AgInOSe (P3m1)

The starting structure is that of ZnO (P6_3mc), with Zn replaced by equal parts of Ag and In and half of the O replaced by Se in one ordered arrangement.

Structure relaxed by PBE in the program VASP. Relaxed separately: the machine-learned potential MACE-MPA-0.

Computing times, on virtual CPUs of a shared server
Method | k-points | One run
PBE (VASP) | 11×11×5 | 56 s on 1 CPU
r2SCAN (VASP) | 11×11×5 | 1.9 min on 2 CPUs
MACE-MPA-0 | n/a | under 1 s on 1 CPU
One run is the wall time to compute the 4-atom cell from scratch, at fixed geometry with those k-points, plus any analysis of its bands, orbitals and charges, which differs between methods.

A machine-learned potential finds that this structure, once disturbed, distorts and gains at least 70 meV per atom. The density of states is a broadened average over interpolated bands, and can be 20% or more from the value at the Fermi level itself. The Fermi velocity is from interpolated bands, which at times puts it 10 to 20% too low.

Property | PBE | MACE-MPA-0
Formation energy (eV/atom) | −0.479 | −0.533
Volume per atom (Å³) | 21.45 | 21.38
Density of states at E_F (states/eV per atom) | 0.47 | n/a
Mean Fermi velocity (10⁵ m/s) | 2.8 | n/a

It has no band gap in PBE, and the states at the Fermi level are mainly Se p and Ag d. With 15×15×7 k-points in place of 11×11×5, PBE gives a mean Fermi velocity of 3.1 × 10⁵ m/s.

At 0 K, MACE-MPA-0 finds it unstable, with imaginary vibration in a supercell of 16 atoms (down to 33i cm⁻¹).

data_AgInOSe
_symmetry_space_group_name_H-M 'P3m1'
_symmetry_Int_Tables_number 156
_cell_length_a 3.775
_cell_length_b 3.775
_cell_length_c 6.952
_cell_angle_alpha 90
_cell_angle_beta 90
_cell_angle_gamma 120
loop_
_atom_site_label
_atom_site_fract_x
_atom_site_fract_y
_atom_site_fract_z
O1 0.3333 0.6667 0.8922
Se1 0 0 0.3495
Ag1 0.3333 0.6667 0.5505
In1 0 0 0.9684